Relaxed structures: MoZn3

Films of MoZn3 with (0001) faces were cut to different thicknesses. Each has the bulk's composition, and bare surfaces. The in-plane lattice was held at the bulk's, and all atoms relaxed.

MoZn3 (P63/mmc), relaxed in r2SCAN:
{"group": "P6_3/mmc", "cell": {"a": 5.395, "c": 8.911}, "sites": [["Mo", "2a", 0, 0, 0], ["Mo", "2c", "1/3", "2/3", 0.25], ["Zn", "6g", 0, 0.5, 0], ["Zn", "6h", 0.1662, 0.3324, 0.75]]}

MoZn3 (P63/mmc), relaxed in PBEsol:
{"group": "P6_3/mmc", "cell": {"a": 5.371, "c": 8.844}, "sites": [["Mo", "2a", 0, 0, 0], ["Mo", "2c", "1/3", "2/3", 0.25], ["Zn", "6g", 0, 0.5, 0], ["Zn", "6h", 0.1667, 0.3333, 0.75]]}

MoZn3 (P63/mmc), relaxed in r2SCAN+D3(BJ)-ATM:
{"group": "P6_3/mmc", "cell": {"a": 5.38, "c": 8.882}, "sites": [["Mo", "2a", 0, 0, 0], ["Mo", "2c", "1/3", "2/3", 0.25], ["Zn", "6g", 0, 0.5, 0], ["Zn", "6h", 0.1664, 0.3328, 0.75]]}

The (0001) surface of MoZn3 (P63/mmc), 4.4 Å film, relaxed in r2SCAN:
8
Lattice="5.3952 0 0 -2.6976 4.6724 0 0 0 15.2102" pbc="T T F"
Zn 0 1.661 6.202
Zn -1.259 3.842 6.202
Zn 1.259 3.842 6.202
Mo 2.698 1.557 7.06
Mo 0 0 8.15
Zn -1.259 2.388 9.009
Zn 1.259 2.388 9.009
Zn 0 4.569 9.009

The (0001) surface of MoZn3 (P63/mmc), 4.4 Å film, relaxed in PBEsol:
8
Lattice="5.3711 0 0 -2.6855 4.6515 0 0 0 15.2102" pbc="T T F"
Zn 0 1.651 6.21
Zn -1.256 3.826 6.21
Zn 1.256 3.826 6.21
Mo 2.686 1.55 7.06
Mo 0 0 8.15
Zn -1.256 2.376 9
Zn 1.256 2.376 9
Zn 0 4.551 9

The (0001) surface of MoZn3 (P63/mmc), 4.4 Å film, relaxed in r2SCAN+D3(BJ)-ATM:
8
Lattice="5.3796 0 0 -2.6898 4.6589 0 0 0 15.2102" pbc="T T F"
Zn 0 1.655 6.201
Zn -1.257 3.832 6.201
Zn 1.257 3.832 6.201
Mo 2.69 1.553 7.058
Mo 0 0 8.152
Zn -1.257 2.38 9.009
Zn 1.257 2.38 9.009
Zn 0 4.557 9.009

The (0001) surface of MoZn3 (P63/mmc), 6.6 Å film, relaxed in r2SCAN:
12
Lattice="5.3952 0 0 -2.6976 4.6724 0 0 0 17.4203" pbc="T T F"
Zn 0 1.587 6.395
Zn -1.323 3.879 6.395
Zn 1.323 3.879 6.395
Mo 2.698 1.557 6.666
Mo 0 0 8.71
Zn 2.698 0 8.71
Zn -1.349 2.336 8.71
Zn 1.349 2.336 8.71
Mo 0 3.115 10.754
Zn 1.375 0.794 11.025
Zn 4.021 0.794 11.025
Zn 2.698 3.085 11.025

The (0001) surface of MoZn3 (P63/mmc), 6.6 Å film, relaxed in PBEsol:
12
Lattice="5.3711 0 0 -2.6855 4.6515 0 0 0 17.4203" pbc="T T F"
Zn 0 1.577 6.408
Zn -1.32 3.863 6.408
Zn 1.32 3.863 6.408
Mo 2.686 1.55 6.668
Mo 0 0 8.71
Zn 2.686 0 8.71
Zn -1.343 2.326 8.71
Zn 1.343 2.326 8.71
Mo 0 3.101 10.753
Zn 1.366 0.789 11.012
Zn 4.005 0.789 11.012
Zn 2.686 3.074 11.012

The (0001) surface of MoZn3 (P63/mmc), 6.6 Å film, relaxed in r2SCAN+D3(BJ)-ATM:
12
Lattice="5.3796 0 0 -2.6898 4.6589 0 0 0 17.4203" pbc="T T F"
Zn 0 1.582 6.4
Zn -1.32 3.868 6.4
Zn 1.32 3.868 6.4
Mo 2.69 1.553 6.668
Mo 0 0 8.71
Zn 2.69 0 8.71
Zn -1.345 2.329 8.71
Zn 1.345 2.329 8.71
Mo 0 3.106 10.753
Zn 1.37 0.791 11.02
Zn 4.009 0.791 11.02
Zn 2.69 3.077 11.02

The (0001) surface of MoZn3 (P63/mmc), 11.1 Å film, relaxed in r2SCAN:
20
Lattice="5.3952 0 0 -2.6976 4.6724 0 0 0 21.8406" pbc="T T F"
Zn 0 1.59 6.345
Zn -1.321 3.878 6.345
Zn 1.321 3.878 6.345
Mo 2.698 1.557 6.643
Mo 0 0 8.596
Zn -1.345 2.338 8.715
Zn 1.345 2.338 8.715
Zn 0 4.668 8.715
Zn 1.319 0.761 10.92
Zn 4.076 0.761 10.92
Mo 0 3.115 10.92
Zn 2.698 3.15 10.92
Zn -1.345 2.338 13.126
Zn 1.345 2.338 13.126
Zn 0 4.668 13.126
Mo 0 0 13.244
Mo 2.698 1.557 15.197
Zn 0 1.59 15.496
Zn -1.321 3.878 15.496
Zn 1.321 3.878 15.496

The (0001) surface of MoZn3 (P63/mmc), 11.1 Å film, relaxed in PBEsol:
20
Lattice="5.3711 0 0 -2.6855 4.6515 0 0 0 21.8406" pbc="T T F"
Zn 0 1.582 6.373
Zn -1.315 3.86 6.373
Zn 1.315 3.86 6.373
Mo 2.686 1.55 6.671
Mo 0 0 8.61
Zn -1.338 2.329 8.73
Zn 1.338 2.329 8.73
Zn 0 4.645 8.73
Zn 1.315 0.759 10.92
Zn 4.056 0.759 10.92
Mo 0 3.101 10.92
Zn 2.686 3.133 10.92
Zn -1.338 2.329 13.111
Zn 1.338 2.329 13.111
Zn 0 4.645 13.111
Mo 0 0 13.231
Mo 2.686 1.55 15.17
Zn 0 1.582 15.467
Zn -1.315 3.86 15.467
Zn 1.315 3.86 15.467

The (0001) surface of MoZn3 (P63/mmc), 11.1 Å film, relaxed in r2SCAN+D3(BJ)-ATM:
20
Lattice="5.3796 0 0 -2.6898 4.6589 0 0 0 21.8406" pbc="T T F"
Zn 0 1.584 6.357
Zn -1.318 3.867 6.357
Zn 1.318 3.867 6.357
Mo 2.69 1.553 6.651
Mo 0 0 8.607
Zn -1.342 2.331 8.721
Zn 1.342 2.331 8.721
Zn 0 4.655 8.721
Zn 1.317 0.76 10.92
Zn 4.063 0.76 10.92
Mo 0 3.106 10.92
Zn 2.69 3.138 10.92
Zn -1.342 2.331 13.12
Zn 1.342 2.331 13.12
Zn 0 4.655 13.12
Mo 0 0 13.234
Mo 2.69 1.553 15.19
Zn 0 1.584 15.484
Zn -1.318 3.867 15.484
Zn 1.318 3.867 15.484

The (0001) surface of MoZn3 (P63/mmc), 15.5 Å film, relaxed in r2SCAN:
28
Lattice="5.3952 0 0 -2.6976 4.6724 0 0 0 26.2609" pbc="T T F"
Zn 0 1.586 6.353
Zn -1.324 3.88 6.353
Zn 1.324 3.88 6.353
Mo 2.698 1.557 6.612
Mo 0 0 8.61
Zn -1.347 2.337 8.69
Zn 1.347 2.337 8.69
Zn 0 4.67 8.69
Zn 1.337 0.772 10.894
Zn 4.058 0.772 10.894
Mo 0 3.115 10.909
Zn 2.698 3.129 10.894
Mo 0 0 13.13
Zn 2.698 0 13.13
Zn -1.349 2.336 13.13
Zn 1.349 2.336 13.13
Zn 0 1.544 15.367
Mo 2.698 1.557 15.352
Zn -1.361 3.901 15.367
Zn 1.361 3.901 15.367
Zn 2.698 0.002 17.571
Zn 1.351 2.335 17.571
Zn 4.044 2.335 17.571
Mo 0 0 17.651
Mo 0 3.115 19.649
Zn 1.373 0.793 19.908
Zn 4.022 0.793 19.908
Zn 2.698 3.087 19.908

The (0001) surface of MoZn3 (P63/mmc), 15.5 Å film, relaxed in PBEsol:
28
Lattice="5.3711 0 0 -2.6855 4.6515 0 0 0 26.2609" pbc="T T F"
Zn 0 1.579 6.397
Zn -1.318 3.862 6.397
Zn 1.318 3.862 6.397
Mo 2.686 1.55 6.662
Mo 0 0 8.637
Zn -1.338 2.328 8.725
Zn 1.338 2.328 8.725
Zn 0 4.646 8.725
Zn 1.333 0.77 10.911
Zn 4.038 0.77 10.911
Mo 0 3.101 10.926
Zn 2.686 3.112 10.911
Mo 0 0 13.13
Zn 2.686 0 13.13
Zn -1.343 2.326 13.13
Zn 1.343 2.326 13.13
Mo 2.686 1.55 15.335
Zn 0 1.54 15.35
Zn -1.352 3.882 15.35
Zn 1.352 3.882 15.35
Zn 2.686 0.005 17.536
Zn 1.347 2.323 17.536
Zn 4.024 2.323 17.536
Mo 0 0 17.624
Mo 0 3.101 19.599
Zn 1.368 0.79 19.864
Zn 4.003 0.79 19.864
Zn 2.686 3.072 19.864

The (0001) surface of MoZn3 (P63/mmc), 15.5 Å film, relaxed in r2SCAN+D3(BJ)-ATM:
28
Lattice="5.3796 0 0 -2.6898 4.6589 0 0 0 26.2609" pbc="T T F"
Zn 0 1.581 6.373
Zn -1.321 3.869 6.373
Zn 1.321 3.869 6.373
Mo 2.69 1.553 6.627
Mo 0 0 8.627
Zn -1.343 2.331 8.704
Zn 1.343 2.331 8.704
Zn 0 4.656 8.704
Zn 1.335 0.771 10.902
Zn 4.045 0.771 10.902
Mo 0 3.106 10.915
Zn 2.69 3.118 10.902
Mo 0 0 13.13
Zn 2.69 0 13.13
Zn -1.345 2.329 13.13
Zn 1.345 2.329 13.13
Mo 2.69 1.553 15.346
Zn 0 1.541 15.359
Zn -1.355 3.888 15.359
Zn 1.355 3.888 15.359
Mo 0 0 17.634
Zn 2.69 0.002 17.557
Zn 1.347 2.328 17.557
Zn 4.033 2.328 17.557
Mo 0 3.106 19.633
Zn 1.369 0.79 19.888
Zn 4.011 0.79 19.888
Zn 2.69 3.078 19.888
